Relaxed structures: Au2Ag3Zn6

Films of Au2Ag3Zn6 were cut with (001) or (100) faces. Each has the bulk's composition, and bare surfaces. Indices refer to the conventional cell of the ordered crystal (C2/m). The in-plane lattice was held at the bulk's, and all atoms relaxed.

The (001) surface of Au2Ag3Zn6 (C2/m), 10.0 Å film, relaxed in r2SCAN:
11
Lattice="2.8261 0 0 -1.4131 6.3549 0 0 0 21.0881" pbc="T T F"
Zn 0 6.007 6.518
Au 0 3.507 6.602
Zn 0 1.254 7.902
Zn 1.413 3.541 8.869
Ag 0 5.824 9.512
Ag 0 1.861 10.544
Ag 1.413 4.252 11.576
Zn 1.413 0.181 12.219
Zn 0 2.468 13.186
Au 0 0.215 14.486
Zn 1.413 4.069 14.571

The (001) surface of Au2Ag3Zn6 (C2/m), 10.0 Å film, relaxed in PBEsol:
11
Lattice="2.8022 0 0 -1.4011 6.3397 0 0 0 21.0881" pbc="T T F"
Au 0 3.446 6.629
Zn 0 5.939 6.597
Zn 0 1.236 7.94
Zn 1.401 3.552 8.892
Ag 0 5.819 9.53
Ag 0 1.856 10.544
Ag 1.401 4.233 11.558
Zn 1.401 0.16 12.196
Zn 0 2.477 13.148
Au 0 0.266 14.459
Zn 1.401 4.113 14.491
